Orthorhombic Nb4Co3Rh from first principles

Nb4Co3Rh was derived from NbRh (Pmma) by replacing 75% of the Rh by Co in an ordered pattern.

r2SCAN: meta-GGA DFT (our DFT code), gave the structure
HSE06: hybrid DFT (our DFT code), at the r2SCAN geometry
PBEsol: plane-wave DFT (our DFT code), relaxed for itself
HSE12s+SOC: hybrid DFT (our DFT code), at the r2SCAN geometry

Computing times, on virtual CPUs of a shared AMD EPYC server
Method | k-points | One run
r2SCAN (our DFT code) | 9×9×9 | 3.1 min on 1 CPU
r2SCAN (GPAW) | 9×9×9 | not given
PBEsol (our DFT code) | 9×9×9 | 2.1 min on 1 CPU
mBEEF (VASP) | 9×9×9 | not given
r2SCAN+rVV10 (our DFT code) | 9×9×9 | 1.8 min on 1 CPU
HSE06 (our DFT code) | 7×7×7 | 93 s on 6 CPUs
HSE12s+SOC (our DFT code) | 7×7×7 | 11 min on 16 CPUs
PBEsol+DMFT (w2dynamics) | 8×8×8 | not given
One run is the wall time to compute the 8-atom cell from scratch, at fixed geometry with those k-points, plus any analysis of its bands, orbitals and charges, which differs between methods. DMFT's k-points and times are for primitive cells, which can have fewer atoms, and one run covers its bands and all the iterations of its loop.

A machine-learned potential finds that this structure, once disturbed, distorts and gains at least 44 meV per atom. The properties listed below are for a state with no moment on Co. HSE06 tends to make a metal's bands too wide and its moments too large, so a GGA is often nearer to measurement. HSE12s+SOC tends to make a metal's bands too wide and its moments too large, so a GGA is often nearer to measurement. HSE12s is a refit of the screened hybrid HSE06, with more exact exchange of half the range. The density of states is a broadened average over interpolated bands, and can be 20% or more from the value at the Fermi level itself. A review of the runs doubts the density of states from HSE12s+SOC (our DFT code), as the run may have ended in a false, metastable or unconverged electronic or spin state.

Property | Method and value
Formation energy (eV/atom) | r2SCAN gives −0.046, PBEsol gives −0.146
Volume per atom (Å³) | r2SCAN gives 14.44, PBEsol gives 14.16
Density of states within 0.4 eV of E_F (states/eV per atom) | r2SCAN gives 1.00, HSE06 gives 0.71, PBEsol gives 1.09, HSE12s+SOC gives 0.69

It has no band gap in r2SCAN, and the states at the Fermi level are mainly Nb d and Co d. It has none in HSE06 or HSE12s+SOC either. Dynamical mean-field theory (PBEsol+DMFT in w2dynamics; U = 7.3 eV and J = 0.88 eV on Co d; U = 3 eV and J = 0.48 eV on Nb d; U = 4.5 eV and J = 0.67 eV on Rh d) describes the paramagnet at 600 K. Such results depend on U and J. The paramagnet is a Fermi liquid. It has a mass enhancement of 1.3 and no large unscreened d moment.

At 0 K, PBEsol finds it unstable, with imaginary vibration at the zone centre (down to 33i cm⁻¹).

{"space_group": "Fmm2 (No. 42)", "abc_angstrom": [5.489, 8.874, 9.485], "angles": [90, 90, 90], "sites": [["Nb", "8b", 0.25, 0.25, 0.4805], ["Nb", "8d", 0.2518, 0, 0.2685], ["Co", "8c", 0, 0.2528, 0.2189], ["Rh", "4a", 0, 0, 0.031], ["Co", "4a", 0, 0, 0.533]]}